Relaxed structures: Ba2ZrO4

In Ba2ZrO4, one Zr atom in 5 was replaced by Sc, V or Ta. All runs used one cell of 35 atoms, in which the atoms and the lattice relaxed.

Ba2ZrO4 (I4/mmm), relaxed in r2SCAN+D3(BJ):
{"group": "I4/mmm", "cell": {"a": 4.183, "c": 13.431}, "sites": [["Ba", "4e", 0, 0, 0.3524], ["O", "4c", 0, 0.5, 0], ["O", "4e", 0, 0, 0.1576], ["Zr", "2a", 0, 0, 0]]}

Sc substituting for Zr in Ba2ZrO4 (I4/mmm), 1 in 5, spin-polarized, relaxed in r2SCAN:
{"group": "I4/m", "cell": {"a": 9.373, "c": 13.437}, "sites": [["Ba", "4e", 0, 0, 0.3534], ["Ba", "16i", 0.0987, 0.2965, 0.1461], ["O", "4c", 0, 0.5, 0], ["O", "4e", 0, 0, 0.1597], ["O", "8h", 0.0994, 0.8004, 0.5], ["O", "8h", 0.1005, 0.8, 0], ["O", "16i", 0.1012, 0.2988, 0.3425], ["Sc", "2a", 0, 0, 0], ["Zr", "8h", 0.1013, 0.3007, 0.5]]}

Sc substituting for Zr in Ba2ZrO4 (I4/mmm), 1 in 5, spin-polarized, relaxed in PBEsol (doubtful):
{"group": "I4/m", "cell": {"a": 9.32, "c": 13.272}, "sites": [["Ba", "4e", 0, 0, 0.3533], ["Ba", "16i", 0.0983, 0.2954, 0.1458], ["O", "4c", 0, 0.5, 0], ["O", "4e", 0, 0, 0.1605], ["O", "8h", 0.0996, 0.8001, 0.5], ["O", "8h", 0.1003, 0.7998, 0], ["O", "16i", 0.1016, 0.2986, 0.3413], ["Sc", "2a", 0, 0, 0], ["Zr", "8h", 0.1013, 0.3008, 0.5]]}

Sc substituting for Zr in Ba2ZrO4 (I4/mmm), 1 in 5, spin-polarized, relaxed in r2SCAN+D3(BJ):
{"group": "I4/m", "cell": {"a": 9.344, "c": 13.389}, "sites": [["Ba", "4e", 0, 0, 0.3532], ["Ba", "16i", 0.0986, 0.2966, 0.1463], ["O", "4c", 0, 0.5, 0], ["O", "4e", 0, 0, 0.1599], ["O", "8h", 0.0994, 0.8004, 0.5], ["O", "8h", 0.1004, 0.8001, 0], ["O", "16i", 0.1012, 0.2989, 0.3421], ["Sc", "2a", 0, 0, 0], ["Zr", "8h", 0.1014, 0.3006, 0.5]]}

V substituting for Zr in Ba2ZrO4 (I4/mmm), 1 in 5, spin-polarized, relaxed in r2SCAN:
{"group": "I4/m", "cell": {"a": 9.302, "c": 13.401}, "sites": [["Ba", "4e", 0, 0, 0.353], ["Ba", "16i", 0.0985, 0.2971, 0.1453], ["O", "4c", 0, 0.5, 0], ["O", "4e", 0, 0, 0.1407], ["O", "8h", 0.097, 0.8001, 0.5], ["O", "8h", 0.0983, 0.8063, 0], ["O", "16i", 0.103, 0.2971, 0.3421], ["V", "2a", 0, 0, 0], ["Zr", "8h", 0.1049, 0.3008, 0.5]]}

V substituting for Zr in Ba2ZrO4 (I4/mmm), 1 in 5, spin-polarized, relaxed in PBEsol:
{"group": "I4/m", "cell": {"a": 9.24, "c": 13.253}, "sites": [["Ba", "4e", 0, 0, 0.3534], ["Ba", "16i", 0.0987, 0.297, 0.145], ["O", "4c", 0, 0.5, 0], ["O", "4e", 0, 0, 0.142], ["O", "8h", 0.0966, 0.8, 0.5], ["O", "8h", 0.098, 0.8072, 0], ["O", "16i", 0.1039, 0.2969, 0.3411], ["V", "2a", 0, 0, 0], ["Zr", "8h", 0.1054, 0.301, 0.5]]}

V substituting for Zr in Ba2ZrO4 (I4/mmm), 1 in 5, spin-polarized, relaxed in r2SCAN+D3(BJ):
{"group": "I4/m", "cell": {"a": 9.271, "c": 13.353}, "sites": [["Ba", "4e", 0, 0, 0.3525], ["Ba", "16i", 0.0985, 0.2972, 0.1456], ["O", "4c", 0, 0.5, 0], ["O", "4e", 0, 0, 0.1413], ["O", "8h", 0.0969, 0.8001, 0.5], ["O", "8h", 0.0982, 0.8066, 0], ["O", "16i", 0.103, 0.2972, 0.3418], ["V", "2a", 0, 0, 0], ["Zr", "8h", 0.105, 0.3008, 0.5]]}

Ta substituting for Zr in Ba2ZrO4 (I4/mmm), 1 in 5, spin-polarized, relaxed in r2SCAN:
{"group": "I4/m", "cell": {"a": 9.366, "c": 13.401}, "sites": [["Ba", "4e", 0, 0, 0.3541], ["Ba", "16i", 0.1008, 0.3014, 0.1459], ["O", "4c", 0, 0.5, 0], ["O", "4e", 0, 0, 0.1497], ["O", "8h", 0.0976, 0.8066, 0], ["O", "8h", 0.0979, 0.7995, 0.5], ["O", "16i", 0.1036, 0.2996, 0.342], ["Ta", "2a", 0, 0, 0], ["Zr", "8h", 0.102, 0.3003, 0.5]]}

Ta substituting for Zr in Ba2ZrO4 (I4/mmm), 1 in 5, spin-polarized, relaxed in PBEsol:
{"group": "I4/m", "cell": {"a": 9.313, "c": 13.245}, "sites": [["Ba", "4e", 0, 0, 0.3545], ["Ba", "16i", 0.101, 0.3015, 0.1455], ["O", "4c", 0, 0.5, 0], ["O", "4e", 0, 0, 0.1512], ["O", "8h", 0.0977, 0.8064, 0], ["O", "8h", 0.0979, 0.7996, 0.5], ["O", "16i", 0.104, 0.2996, 0.341], ["Ta", "2a", 0, 0, 0], ["Zr", "8h", 0.102, 0.3003, 0.5]]}

Ta substituting for Zr in Ba2ZrO4 (I4/mmm), 1 in 5, spin-polarized, relaxed in r2SCAN+D3(BJ):
{"group": "I4/m", "cell": {"a": 9.337, "c": 13.354}, "sites": [["Ba", "4e", 0, 0, 0.3538], ["Ba", "16i", 0.1008, 0.3015, 0.1461], ["O", "4c", 0, 0.5, 0], ["O", "4e", 0, 0, 0.1501], ["O", "8h", 0.0977, 0.8065, 0], ["O", "8h", 0.0979, 0.7995, 0.5], ["O", "16i", 0.1036, 0.2996, 0.3417], ["Ta", "2a", 0, 0, 0], ["Zr", "8h", 0.1021, 0.3003, 0.5]]}
